Relaxed structures: SrYSe2F

Films of SrYSe2F with (100) faces were cut to different thicknesses. Each has the bulk's composition, and bare surfaces. Indices refer to the conventional cell of the ordered crystal (P4/nmm). The in-plane lattice was held at the bulk's, and all atoms relaxed.

SrYSe2F (P4/nmm), relaxed in PBEsol:
{"group": "P4/nmm", "origin": 2, "cell": {"a": 4.053, "c": 14.299}, "sites": [["F", "2a", 0.25, 0.75, 0], ["Se", "2c", 0.25, 0.25, 0.198], ["Se", "2c", 0.25, 0.25, 0.5908], ["Sr", "2c", 0.25, 0.25, 0.9019], ["Y", "2c", 0.25, 0.25, 0.3795]]}

The (100) surface of SrYSe2F (P4/nmm), 4.1 Å film, relaxed in PBEsol:
10
Lattice="4.0529 0 0 0 14.299 0 0 0 15.0262" pbc="T T F"
Se 0 3.295 5.978
Se 0 8.212 6.122
F 2.026 13.632 6.718
Y 0 5.604 7.156
Sr 2.026 1.618 7.374
Sr 0 12.681 7.652
Y 2.026 8.695 7.87
F 0 0.667 8.308
Se 2.026 6.087 8.904
Se 2.026 11.004 9.048

The (100) surface of SrYSe2F (P4/nmm), 6.1 Å film, relaxed in PBEsol:
15
Lattice="4.0529 0 0 0 14.299 0 0 0 17.0523" pbc="T T F"
F 2.026 13.657 5.818
Se 0 2.981 6.261
Se 0 8.297 6.521
Y 0 5.576 6.666
Sr 0 13.036 6.658
F 0 0.347 8.526
Sr 2.026 2.119 8.526
Se 2.026 5.615 8.526
Y 2.026 8.748 8.526
Se 2.026 11.48 8.526
Y 0 5.576 10.387
Sr 0 13.036 10.395
Se 0 8.297 10.531
Se 0 2.981 10.791
F 2.026 13.657 11.235

The (100) surface of SrYSe2F (P4/nmm), 8.1 Å film, relaxed in PBEsol:
20
Lattice="4.0529 0 0 0 14.299 0 0 0 19.0785" pbc="T T F"
Se 0 2.591 6.344
Se 0 7.465 6.275
F 2.026 13.635 6.545
Sr 0 12.554 6.963
Y 0 4.865 7.543
Y 2.026 8.41 7.883
Sr 2.026 1.269 8.203
F 0 14.167 8.611
Se 2.026 11.068 8.74
Se 2.026 5.844 9.079
Se 0 8.455 9.999
Se 0 3.231 10.339
F 2.026 0.132 10.467
Sr 0 13.03 10.876
Y 0 5.889 11.196
Y 2.026 9.434 11.535
Sr 2.026 1.745 12.116
F 0 0.664 12.534
Se 2.026 11.708 12.735
Se 2.026 6.834 12.804

The (100) surface of SrYSe2F (P4/nmm), 10.1 Å film, relaxed in PBEsol:
25
Lattice="4.0529 0 0 0 14.299 0 0 0 21.1046" pbc="T T F"
Se 0 2.961 6.201
F 2.026 14.093 6.433
Se 0 8.249 6.495
Sr 0 12.964 6.726
Y 0 5.481 6.809
Sr 2.026 1.574 8.41
Y 2.026 8.765 8.397
F 0 0.145 8.507
Se 2.026 11.449 8.479
Se 2.026 5.739 8.627
F 2.026 0.067 10.552
Se 0 2.827 10.552
Y 0 5.454 10.552
Se 0 8.42 10.552
Sr 0 12.99 10.552
Se 2.026 5.739 12.478
F 0 0.145 12.597
Se 2.026 11.449 12.626
Sr 2.026 1.574 12.694
Y 2.026 8.765 12.707
Y 0 5.481 14.295
Sr 0 12.964 14.379
Se 0 8.249 14.609
F 2.026 14.093 14.672
Se 0 2.961 14.903
